Monoclinic TaNb3Se6 from first principles

TaNb3Se6 was modelled from Ta2Se3 (P21/m) by replacing 75% of the Ta by Nb in an ordered pattern.

Method
Structure relaxed by PBEsol in the program VASP. Relaxed separately: the machine-learned potential PET-OMAD-S.

Computing times, on virtual CPUs of a shared server
Method | k-points | One run
PBEsol (VASP) | 5×9×4 | 3 min on 2 CPUs
PET-OMAD-S | n/a | under 1 s on 1 CPU
One run is the wall time to compute the 10-atom cell from scratch, at fixed geometry with those k-points, plus any analysis of its bands, orbitals and charges, which differs between methods.

The density of states is a broadened average over interpolated bands, and can be 20% or more from the value at the Fermi level itself.

Structure
data_TaNb3Se6
_symmetry_space_group_name_H-M 'Pm'
_symmetry_Int_Tables_number 6
_cell_length_a 6.507
_cell_length_b 3.373
_cell_length_c 9.128
_cell_angle_alpha 90
_cell_angle_beta 103.64
_cell_angle_gamma 90
loop_
_atom_site_label
_atom_site_fract_x
_atom_site_fract_y
_atom_site_fract_z
Se1 0.7247 0.5 0.5153
Se2 0.2756 0 0.4846
Se3 0.9793 0.5 0.1568
Se4 0.0228 0 0.8439
Se5 0.4772 0 0.2059
Se6 0.5195 0.5 0.7943
Nb1 0.1134 0.5 0.6355
Nb2 0.887 0 0.3637
Ta1 0.3145 0.5 0.002
Nb3 0.686 0 0.9981

Properties
Formation energy (eV/atom): PBEsol gives −0.887, PET-OMAD-S gives −0.879
Volume per atom (Å³): PBEsol gives 19.47, PET-OMAD-S gives 19.56
Bulk modulus (GPa): PET-OMAD-S gives 85
Density of states within 0.4 eV of E_F (states/eV per atom): PBEsol gives 0.43

It has no band gap in PBEsol, and the states at the Fermi level are mainly Nb d.

Stability
At 0 K, PET-OMAD-S finds no imaginary vibration in a supercell of 80 atoms.